Monoclinic CaV3O8 from first principles

The starting structure is a calculated one from the Open Quantum Materials Database.

The geometry is from r2SCAN (our DFT code, 500 eV cutoff) under symmetry constraints. Values from PBEsol (our DFT code) and the machine-learned potential PET-OMat-S follow a separate relaxation.

Computing times, on virtual CPUs of a shared AMD EPYC server
Method | k-points | One run
r2SCAN (our DFT code) | 7×7×5 | 87 s on 2 CPUs
r2SCAN (VASP) | 7×7×5 | not given
PBEsol (our DFT code) | 7×7×5 | 89 s on 1 CPU
r2SCAN+rVV10 (our DFT code) | 7×7×5 | 43 s on 2 CPUs
HSE06 (our DFT code) | 7×7×5 | 54 s on 12 CPUs
PET-OMat-S | n/a | under 1 s on 1 CPU
PBEsol+DMFT (w2dynamics) | 8×8×6 | not given
One run is the wall time to compute the 12-atom cell from scratch, at fixed geometry with those k-points, plus any analysis of its bands, orbitals and charges, which differs between methods. DMFT's k-points and times are for primitive cells, which can have fewer atoms, and one run covers its bands and all the iterations of its loop.

r2SCAN tends to overstate a metal's moments. r2SCAN often misses the gap of magnetic compounds like this one. The density of states is a broadened average over interpolated bands, and can be 20% or more from the value at the Fermi level itself. Bulk CaV3O8 was computed with parallel spins. At its relaxed geometry under PBEsol, the lower of two antiparallel starts ends within 15 meV per magnetic atom, so the true order is left open.

The crystal is monoclinic (C2/m). Its primitive cell in POSCAR format:
CaV3O8
1.0
4.2491 -2.7872 0.0884
4.2491 2.7872 0.0884
-0.1403 0 6.7341
O Ca V
8 1 3
Direct
0.221 0.221 0.5477
0.779 0.779 0.4523
0.277 0.277 0.9436
0.723 0.723 0.0564
0.7891 0.2604 0.2949
0.2109 0.7396 0.7051
0.7396 0.2109 0.7051
0.2604 0.7891 0.2949
0 0 0
0 0 0.5
0.3605 0.3605 0.7245
0.6395 0.6395 0.2755

Property | Method and value
Formation energy (eV/atom) | r2SCAN gives −2.747, PBEsol gives −2.569
Spin moment per atom (μB) | r2SCAN gives 0.08, PBEsol gives 0.08
Volume per atom (Å³) | r2SCAN gives 13.30, PBEsol gives 13.20, PET-OMat-S gives 14.09
Bulk modulus (GPa) | PBEsol gives 70, PET-OMat-S gives 60
Density of states within 0.4 eV of E_F (states/eV per atom) | r2SCAN gives 0.13, PBEsol gives 0.31

It has no band gap in r2SCAN, and the states at the Fermi level are mainly V d. Dynamical mean-field theory (PBEsol+DMFT in w2dynamics; U = 5.8 eV and J = 0.64 eV on V d; a static U of 8 eV on O p) describes the paramagnet at 600 K. Such results depend on U and J, and a gap is typically 0.6 eV off. The paramagnet is an insulator, whose states are 75% V d just below the gap and 70% just above. It has a gap of about 0.4 eV and unscreened d moments of up to 0.9 μB.

At 0 K, PBEsol finds no imaginary vibration at the zone centre.